Relaxed structures: Cd3ZnHg2O6

The Zn and Hg atoms of Cd3ZnHg2O6 were arranged in different patterns on the sites that they share. All patterns used one cell of 24 atoms with 6 of these sites, and the atoms and the lattice relaxed.

Cd3ZnHg2O6 (C2/m), C2/m order with 67% unlike pairs, relaxed in r2SCAN (VASP):
{"group": "C2/m", "cell": {"a": 5.881, "b": 10.382, "c": 5.706, "beta": 94.98}, "sites": [["Cd", "2d", 0, 0.5, 0.5], ["Cd", "4h", 0, 0.1634, 0.5], ["Hg", "4g", 0, 0.3355, 0], ["O", "4i", 0.1608, 0, 0.7402], ["O", "8j", 0.1796, 0.3357, 0.7101], ["Zn", "2a", 0, 0, 0]]}

Cd3ZnHg2O6 (C2/m), C2/m order with 67% unlike pairs, relaxed in PBEsol (VASP):
{"group": "C2/m", "cell": {"a": 5.86, "b": 10.318, "c": 5.674, "beta": 95.81}, "sites": [["Cd", "2d", 0, 0.5, 0.5], ["Cd", "4h", 0, 0.1636, 0.5], ["Hg", "4g", 0, 0.3358, 0], ["O", "4i", 0.1615, 0, 0.741], ["O", "8j", 0.1808, 0.3356, 0.7114], ["Zn", "2a", 0, 0, 0]]}

Cd3ZnHg2O6 (C2/c), relaxed in PBEsol (VASP):
{"group": "C2/c", "cell": {"a": 5.86, "b": 10.332, "c": 11.447, "beta": 93.95}, "sites": [["Cd", "4b", 0, 0.5, 0], ["Cd", "8f", 0.0076, 0.1684, 0.5055], ["Hg", "4e", 0, 0.0047, 0.25], ["Hg", "4e", 0, 0.3301, 0.25], ["O", "8f", 0.1648, 0.3342, 0.6211], ["O", "8f", 0.1673, 0.3306, 0.101], ["O", "8f", 0.1744, 0.004, 0.1029], ["Zn", "4e", 0, 0.3363, 0.75]]}

Cd3ZnHg2O6 (C2/m), C2/m order with 33% unlike pairs, relaxed in r2SCAN (VASP):
{"group": "C2/m", "cell": {"a": 5.727, "b": 10.465, "c": 11.438, "beta": 96.15}, "sites": [["Cd", "4i", 0.0624, 0.5, 0.7796], ["Cd", "8j", 0.0534, 0.1664, 0.7601], ["Hg", "2a", 0, 0, 0], ["Hg", "2c", 0, 0, 0.5], ["Hg", "4h", 0, 0.3387, 0.5], ["O", "4i", 0.1368, 0, 0.3437], ["O", "4i", 0.2274, 0, 0.8693], ["O", "8j", 0.1165, 0.3372, 0.3395], ["O", "8j", 0.228, 0.3196, 0.8889], ["Zn", "4g", 0, 0.2942, 0]]}

Cd3ZnHg2O6 (C2/m), C2/m order with 33% unlike pairs, relaxed in PBEsol (VASP):
{"group": "C2/m", "cell": {"a": 5.723, "b": 10.409, "c": 11.415, "beta": 95.89}, "sites": [["Cd", "4i", 0.0667, 0.5, 0.7814], ["Cd", "8j", 0.0583, 0.1663, 0.7594], ["Hg", "2a", 0, 0, 0], ["Hg", "2c", 0, 0, 0.5], ["Hg", "4h", 0, 0.3397, 0.5], ["O", "4i", 0.1332, 0, 0.343], ["O", "4i", 0.2267, 0, 0.8684], ["O", "8j", 0.1092, 0.3377, 0.338], ["O", "8j", 0.2288, 0.32, 0.8892], ["Zn", "4g", 0, 0.2913, 0]]}
